Relaxed structures: VPtTe4

Shear strain was applied to VPtTe4 between [100] and [010]. The strain is the decrease of the right angle between them, in hundredths of a radian. Indices refer to the conventional cell of the ordered crystal (P2/m). On the hexagonal axes of the simpler crystal in which V and Pt aren't told apart, [010] is of the type <11-20> and [100] is of the type <0001>. Only the atoms relaxed in the strained cells.

VPtTe4 (P2/m), +2.25% shear strain between [100] and [010], spin-polarized, relaxed in PBE+D3(BJ) (VASP):
{"group": "P-1", "cell": {"a": 3.838, "b": 5.638, "c": 6.85, "alpha": 89.25, "beta": 89.98, "gamma": 88.71}, "sites": [["Pt", "1a", 0, 0, 0], ["Te", "2i", 0.0061, 0.7272, 0.3343], ["Te", "2i", 0.4918, 0.2594, 0.1675], ["V", "1f", 0.5, 0, 0.5]]}

VPtTe4 (P2/m), +4.5% shear strain between [100] and [010], spin-polarized, relaxed in PBE+D3(BJ) (VASP):
{"group": "P-1", "cell": {"a": 3.839, "b": 5.64, "c": 6.85, "alpha": 89.25, "beta": 89.97, "gamma": 87.42}, "sites": [["Pt", "1a", 0, 0, 0], ["Te", "2i", 0.0123, 0.7276, 0.3346], ["Te", "2i", 0.4836, 0.2591, 0.1672], ["V", "1f", 0.5, 0, 0.5]]}

VPtTe4 (P2/m), +6.75% shear strain between [100] and [010], spin-polarized, relaxed in PBE+D3(BJ) (VASP):
{"group": "P-1", "cell": {"a": 3.84, "b": 5.641, "c": 6.85, "alpha": 89.25, "beta": 89.95, "gamma": 86.13}, "sites": [["Pt", "1a", 0, 0, 0], ["Te", "2i", 0.0187, 0.7283, 0.3349], ["Te", "2i", 0.4755, 0.2588, 0.1668], ["V", "1f", 0.5, 0, 0.5]]}
